Relaxed structures: HgSe

The amount of Co in HgSe was varied, by putting it in place of one Hg atom in cells of 54, 32 and 16 atoms. In each cell the atoms and the lattice relaxed.

HgSe (F-43m), relaxed in LDA+U (VASP):
{"group": "F-43m", "cell": {"a": 6.085}, "sites": [["Hg", "4a", 0, 0, 0], ["Se", "4d", 0.25, 0.25, 0.75]]}

HgSe (F-43m), relaxed in MS-B86bl (VASP):
{"group": "F-43m", "cell": {"a": 6.213}, "sites": [["Hg", "4a", 0, 0, 0], ["Se", "4d", 0.25, 0.25, 0.75]]}

Co substituting for Hg in HgSe (F-43m), 3.7% Co, spin-polarized, relaxed in r2SCAN (our DFT code):
{"group": "F-43m", "cell": {"a": 18.48}, "sites": [["Co", "4a", 0, 0, 0], ["Hg", "16e", 0.1667, 0.1667, 0.3333], ["Hg", "16e", 0.1672, 0.1672, 0.6672], ["Hg", "24f", 0, 0, 0.3337], ["Hg", "48h", 0.0009, 0.1645, 0.8355], ["Se", "4c", 0.25, 0.25, 0.25], ["Se", "16e", 0.0763, 0.0763, 0.9237], ["Se", "16e", 0.0836, 0.0836, 0.5836], ["Se", "24g", 0.0822, 0.25, 0.75], ["Se", "48h", 0.0832, 0.0832, 0.2499]]}

Co substituting for Hg in HgSe (F-43m), 3.7% Co, spin-polarized, relaxed in PBEsol (our DFT code):
{"group": "F-43m", "cell": {"a": 18.318}, "sites": [["Co", "4a", 0, 0, 0], ["Hg", "16e", 0.1666, 0.1666, 0.3334], ["Hg", "16e", 0.1673, 0.1673, 0.6673], ["Hg", "24f", 0, 0, 0.3337], ["Hg", "48h", 0.0012, 0.1641, 0.8359], ["Se", "4c", 0.25, 0.25, 0.25], ["Se", "16e", 0.0747, 0.0747, 0.9253], ["Se", "16e", 0.0836, 0.0836, 0.5836], ["Se", "24g", 0.0821, 0.25, 0.75], ["Se", "48h", 0.0831, 0.0831, 0.2498]]}

Co substituting for Hg in HgSe (F-43m), 3.7% Co, spin-polarized, relaxed in r2SCAN+rVV10 (our DFT code):
{"group": "F-43m", "cell": {"a": 18.363}, "sites": [["Co", "4a", 0, 0, 0], ["Hg", "16e", 0.1666, 0.1666, 0.3334], ["Hg", "16e", 0.1672, 0.1672, 0.6672], ["Hg", "24f", 0, 0, 0.3336], ["Hg", "48h", 0.0011, 0.1645, 0.8355], ["Se", "4c", 0.25, 0.25, 0.25], ["Se", "16e", 0.0762, 0.0762, 0.9238], ["Se", "16e", 0.0836, 0.0836, 0.5836], ["Se", "24g", 0.0822, 0.25, 0.75], ["Se", "48h", 0.0832, 0.0832, 0.2498]]}

Co substituting for Hg in HgSe (F-43m), 6.25% Co, spin-polarized, relaxed in r2SCAN (our DFT code):
{"group": "I-43m", "cell": {"a": 12.279}, "sites": [["Co", "2a", 0, 0, 0], ["Hg", "6b", 0, 0, 0.5], ["Hg", "24g", 0.0007, 0.2461, 0.7539], ["Se", "8c", 0.114, 0.114, 0.886], ["Se", "24g", 0.1239, 0.3733, 0.6267]]}

Co substituting for Hg in HgSe (F-43m), 6.25% Co, spin-polarized, relaxed in PBEsol (our DFT code):
{"group": "I-43m", "cell": {"a": 12.164}, "sites": [["Co", "2a", 0, 0, 0], ["Hg", "6b", 0, 0, 0.5], ["Hg", "24g", 0.0013, 0.2455, 0.7545], ["Se", "8c", 0.1116, 0.1116, 0.8884], ["Se", "24g", 0.1241, 0.3732, 0.6268]]}

Co substituting for Hg in HgSe (F-43m), 6.25% Co, spin-polarized, relaxed in r2SCAN+rVV10 (our DFT code):
{"group": "I-43m", "cell": {"a": 12.202}, "sites": [["Co", "2a", 0, 0, 0], ["Hg", "6b", 0, 0, 0.5], ["Hg", "24g", 0.0011, 0.2461, 0.7539], ["Se", "8c", 0.1138, 0.1138, 0.8862], ["Se", "24g", 0.1241, 0.3733, 0.6267]]}

Co substituting for Hg in HgSe (F-43m), 6.25% Co, spin-polarized, relaxed in HSE06 (our DFT code):
{"group": "I-43m", "cell": {"a": 12.287}, "sites": [["Co", "2a", 0, 0, 0], ["Hg", "6b", 0, 0, 0.5], ["Hg", "24g", 0.0001, 0.2469, 0.7531], ["Se", "8c", 0.1165, 0.1165, 0.8835], ["Se", "24g", 0.124, 0.3736, 0.6264]]}

Co substituting for Hg in HgSe (F-43m), 6.25% Co, spin-polarized, relaxed in HISS (our DFT code):
{"group": "I-43m", "cell": {"a": 12.199}, "sites": [["Co", "2a", 0, 0, 0], ["Hg", "6b", 0, 0, 0.5], ["Hg", "24g", 0.0003, 0.2472, 0.7528], ["Se", "8c", 0.1173, 0.1173, 0.8827], ["Se", "24g", 0.1242, 0.3738, 0.6262]]}

Co substituting for Hg in HgSe (F-43m), 12.5% Co, spin-polarized, relaxed in r2SCAN (our DFT code):
{"group": "F-43m", "cell": {"a": 12.204}, "sites": [["Co", "4a", 0, 0, 0], ["Hg", "4b", 0, 0, 0.5], ["Hg", "24g", 0.0028, 0.25, 0.75], ["Se", "16e", 0.1165, 0.1165, 0.8835], ["Se", "16e", 0.125, 0.125, 0.375]]}

Co substituting for Hg in HgSe (F-43m), 12.5% Co, spin-polarized, relaxed in PBEsol (our DFT code):
{"group": "F-43m", "cell": {"a": 12.069}, "sites": [["Co", "4a", 0, 0, 0], ["Hg", "4b", 0, 0, 0.5], ["Hg", "24g", 0.004, 0.25, 0.75], ["Se", "16e", 0.1142, 0.1142, 0.8858], ["Se", "16e", 0.1251, 0.1251, 0.3749]]}

Co substituting for Hg in HgSe (F-43m), 12.5% Co, spin-polarized, relaxed in LDA+U (VASP):
{"group": "F-43m", "cell": {"a": 12.013}, "sites": [["Co", "4a", 0, 0, 0], ["Hg", "4b", 0, 0, 0.5], ["Hg", "24g", 0.0031, 0.25, 0.75], ["Se", "16e", 0.1168, 0.1168, 0.8832], ["Se", "16e", 0.1252, 0.1252, 0.3748]]}

Co substituting for Hg in HgSe (F-43m), 12.5% Co, spin-polarized, relaxed in MS-B86bl (VASP):
{"group": "F-43m", "cell": {"a": 12.264}, "sites": [["Co", "4a", 0, 0, 0], ["Hg", "4b", 0, 0, 0.5], ["Hg", "24g", 0.0021, 0.25, 0.75], ["Se", "16e", 0.1171, 0.1171, 0.8829], ["Se", "16e", 0.1249, 0.1249, 0.3751]]}

Co substituting for Hg in HgSe (F-43m), 12.5% Co, spin-polarized, relaxed in r2SCAN+rVV10 (our DFT code):
{"group": "F-43m", "cell": {"a": 12.128}, "sites": [["Co", "4a", 0, 0, 0], ["Hg", "4b", 0, 0, 0.5], ["Hg", "24g", 0.0032, 0.25, 0.75], ["Se", "16e", 0.1164, 0.1164, 0.8836], ["Se", "16e", 0.1251, 0.1251, 0.3749]]}

Co substituting for Hg in HgSe (F-43m), 12.5% Co, spin-polarized, relaxed in HSE06 (our DFT code):
{"group": "F-43m", "cell": {"a": 12.214}, "sites": [["Co", "4a", 0, 0, 0], ["Hg", "4b", 0, 0, 0.5], ["Hg", "24g", 0.0021, 0.25, 0.75], ["Se", "16e", 0.1183, 0.1183, 0.8817], ["Se", "16e", 0.125, 0.125, 0.375]]}

Co substituting for Hg in HgSe (F-43m), 12.5% Co, spin-polarized, relaxed in HISS (our DFT code):
{"group": "F-43m", "cell": {"a": 12.137}, "sites": [["Co", "4a", 0, 0, 0], ["Hg", "4b", 0, 0, 0.5], ["Hg", "24g", 0.0021, 0.25, 0.75], ["Se", "16e", 0.119, 0.119, 0.881], ["Se", "16e", 0.125, 0.125, 0.375]]}
